Relaxed structures: GeGaSbTe4

A second layer was laid on a sheet of GeGaSbTe4, in different stackings. The atoms and the in-plane lattice relaxed, and the threefold axis kept the layers from sliding.

A sheet of GeGaSbTe4, relaxed in rVV10:
7
Lattice="4.1465 0 0 -2.0732 3.591 0 0 0 24.0866" pbc="T T F"
Te 2.073 1.197 6.482
Ge 0 0 8.06
Te 0 2.394 9.927
Te 2.073 1.197 12.271
Sb 0 0 14.113
Ga 0 2.394 16.252
Te 2.073 1.197 17.621

A sheet of GeGaSbTe4, two layers, parallel, Te over Sb, relaxed in rVV10:
14
Lattice="4.1653 0 0 -2.0826 3.6072 0 0 0 38.2738" pbc="T T F"
Te 2.083 1.202 6.627
Ge 0 0 8.2
Te 0 2.405 10.094
Te 2.083 1.202 12.408
Sb 0 0 14.252
Ga 0 2.405 16.352
Te 2.083 1.202 17.747
Te 0 0 20.499
Ge 0 2.405 22.121
Te 2.083 1.202 23.945
Te 0 0 26.331
Sb 0 2.405 28.159
Ga 2.083 1.202 30.275
Te 0 0 31.64

A sheet of GeGaSbTe4, two layers, parallel, Te over Te, relaxed in rVV10:
14
Lattice="4.1467 0 0 -2.0734 3.5912 0 0 0 38.9738" pbc="T T F"
Te 2.073 1.197 6.511
Ge 0 0 8.098
Te 0 2.394 9.963
Te 2.073 1.197 12.346
Sb 0 0 14.187
Ga 0 2.394 16.312
Te 2.073 1.197 17.7
Te 2.073 1.197 21.258
Ge 0 0 22.869
Te 0 2.394 24.727
Te 2.073 1.197 27.101
Sb 0 0 28.941
Ga 0 2.394 31.083
Te 2.073 1.197 32.454

A sheet of GeGaSbTe4, two layers, turned 180°, Te over Ga, relaxed in rVV10:
14
Lattice="4.1545 0 0 -2.0773 3.5979 0 0 0 38.2738" pbc="T T F"
Te 2.077 1.199 6.491
Ge 0 0 8.075
Te 0 2.399 9.93
Te 2.077 1.199 12.292
Sb 0 0 14.134
Ga 0 2.399 16.231
Te 2.077 1.199 17.626
Te 0 2.399 20.644
Ge 0 0 22.242
Te 2.077 1.199 24.085
Te 0 2.399 26.443
Sb 0 0 28.279
Ga 2.077 1.199 30.406
Te 0 2.399 31.773

A sheet of GeGaSbTe4, two layers, turned 180°, Te over Sb, relaxed in rVV10:
14
Lattice="4.1617 0 0 -2.0808 3.6041 0 0 0 38.2738" pbc="T T F"
Te 2.081 1.201 6.567
Ge 0 0 8.143
Te 0 2.403 10.02
Te 2.081 1.201 12.349
Sb 0 0 14.19
Ga 0 2.403 16.301
Te 2.081 1.201 17.681
Te 0 0 20.569
Ge 2.081 1.201 22.196
Te 0 2.403 23.981
Te 0 0 26.393
Sb 2.081 1.201 28.218
Ga 0 2.403 30.338
Te 0 0 31.704
